Computed properties of KLaTl2I6 (R3)

This crystal was built from RbLaTl2I6 (R3) by replacing Rb by K.

How was it computed?
Our DFT code relaxed the cell in HSE06, with our DFT code's soft PAW datasets, plane waves to 420 eV, Gaussian smearing of 0.02 eV. A copy was also relaxed with r2SCAN (our DFT code) and the machine-learned potential SevenNet-0.

Computing times, on virtual CPUs of a shared AMD EPYC server
Method | k-points | One run
HSE06 (our DFT code) | 3×3×3 | 2.4 min on 2 CPUs
r2SCAN (our DFT code) | 3×3×3 | 79 s on 1 CPU
SCAN (VASP) | 3×3×3 | not given
MS1 (VASP) | 3×3×3 | not given
revM06 (VASP) | 2×2×2 | not given
SevenNet-0 | n/a | under 1 s on 1 CPU
One run is the wall time to compute the 10-atom cell from scratch, at fixed geometry with those k-points, plus any analysis of its bands, orbitals and charges, which differs between methods. Semilocal runs correct the energies, forces and stresses of revM06 (VASP) for a coarse k-mesh, and a single run's time leaves them out.

Spin-orbit coupling is left out of the properties listed below, though the crystal holds I and Tl. The formation energy's elemental references include the I2 molecule.

Where are the atoms?
{"space_group": "R3 (No. 146, hexagonal axes)", "abc_angstrom": [8.758, 8.758, 22.821], "angles": [90, 90, 120], "sites": [["K", "3a", 0, 0, 0.0014], ["I", "9b", 0.0504, 0.3402, 0.1029], ["I", "9b", 0.047, 0.6597, 0.2646], ["La", "3a", 0, 0, 0.5097], ["Tl", "3a", 0, 0, 0.2008], ["Tl", "3a", 0, 0, 0.7084]]}

What does the calculation predict?
Property | Method and value
Band gap (eV) | HSE06 gives 3.98, r2SCAN gives 3.18
Formation energy (eV/atom) | HSE06 gives −1.398, r2SCAN gives −1.483, SevenNet-0 gives −1.340
Volume per atom (Å³) | HSE06 gives 50.53, r2SCAN gives 49.39, SevenNet-0 gives 50.87
Bulk modulus (GPa) | SevenNet-0 gives 9
Harmonic-mean hole mass (m_e) | r2SCAN gives 1.11

In HSE06 the gap is indirect. revM06 typically makes a semiconductor's gap 1.3 eV too wide. The hybrid revM06 in the program VASP disagrees on the band gap, giving 5.60 eV.

What is known of its stability?
At 0 K, HSE06 finds no imaginary vibration at the zone centre, though PBEsol in our DFT code finds a vibration that is very soft or unstable.